Crystal record: CoNi3In4 (P3m1)

This crystal was derived from CoAg3In4 (P3m1; itself made from Ag by substitution) by replacing Ag by Ni.

Method
Structure relaxed by PBEsol in the program VASP.

Computing times, on virtual CPUs of a shared server
Method | k-points | One run
PBEsol (VASP) | 14×14×2 | 2.3 min on 6 CPUs
One run is the wall time to compute the 8-atom cell from scratch, at fixed geometry with those k-points, plus any analysis of its bands, orbitals and charges, which differs between methods.

The cell's proportions changed by 30% as it relaxed. A machine-learned potential finds that this structure, once disturbed, distorts and gains at least 225 meV per atom. The density of states is a broadened average over interpolated bands, and can be 20% or more from the value at the Fermi level itself. The spins were started parallel, and another order may lie lower.

Properties
Property | PBEsol
Formation energy (eV/atom) | 0.266
Spin moment per atom (μB) | 0.29
Volume per atom (Å³) | 17.45
Density of states at E_F (states/eV per atom) | 0.83

It has no band gap in PBEsol, and the states at the Fermi level are mainly Ni d and Co d. The machine-learned potential PET-OMat-S has no result, as it relaxes the crystal to another structure.

Stability
In PBEsol it is unstable against its elements.

Structure
The crystal is trigonal, P3m1 (No. 156), with a = 3.236 Å, c = 15.395 Å. Its sites are Co 1a (0, 0, 0.2788); Ni 1a (0, 0, 0.0344), 1c (2/3, 1/3, 0.3581), 1a (0, 0, 0.4487); In 1b (1/3, 2/3, 0.1538), 1a (0, 0, 0.7424), 1b (1/3, 2/3, 0.5667), 1c (2/3, 1/3, 0.9172).